Hexagonal Mg3BAs3 from first principles

Mg3BAs3 was modelled from Mg3BN3 (P63/mmc) by replacing N by As.

Method
We optimised the atoms and lattice with plane-wave PBE in VASP, keeping the symmetry. We then ran the hybrid HSE06@PBE (GPAW) on the result. For comparison we relaxed it with the machine-learned potential PET-OMat-S and r2SCAN (our DFT code).

Properties
Band gap (eV): PBE gives 1.04, HSE06@PBE gives 1.77, r2SCAN gives 1.37
Formation energy (eV/atom): PBE gives −0.195, PET-OMat-S gives −0.191, r2SCAN gives −0.333
Volume per atom (Å³): PBE gives 26.08, PET-OMat-S gives 26.16, r2SCAN gives 25.45
Mean static permittivity: PBE gives 12.8
Bulk modulus (GPa): PET-OMat-S gives 40
Harmonic-mean electron mass (m_e): PBE gives 0.552, r2SCAN gives 0.591
Harmonic-mean hole mass (m_e): PBE gives 0.55, r2SCAN gives 0.60
Mean electronic permittivity: PBE gives 7.51
Highest TO phonon at Γ (cm⁻¹): PBE gives 1034, PET-OMat-S gives 1046, r2SCAN gives 1074

In PBE the gap is indirect; the valence edge is mainly As p.

Stability
At 0 K, PBE finds a vibration that is very soft or unstable.

Structure
data_Mg3BAs3
_symmetry_space_group_name_H-M 'P63/mmc'
_symmetry_Int_Tables_number 194
_cell_length_a 4.519
_cell_length_b 4.519
_cell_length_c 20.65
_cell_angle_alpha 90
_cell_angle_beta 90
_cell_angle_gamma 120
loop_
_atom_site_label
_atom_site_fract_x
_atom_site_fract_y
_atom_site_fract_z
B1 0 0 0
As1 0 0 0.0915
As2 0.3333 0.6667 0.25
Mg1 0.3333 0.6667 0.1226
Mg2 0 0 0.25

Computing times, on virtual CPUs of a shared Intel Xeon (Granite Rapids) server
Method | k-points | One run
PBE (VASP) | 7×7×1 | not given
r2SCAN (our DFT code) | 7×7×1 | 47 s on 1 CPU
HSE06@PBE (GPAW) | 4×4×1 | not given
PET-OMat-S | n/a | 1.3 s on 1 CPU
One run is the wall time to compute the 14-atom cell from scratch, at fixed geometry with those k-points, plus any analysis of its bands, orbitals and charges, which differs between methods.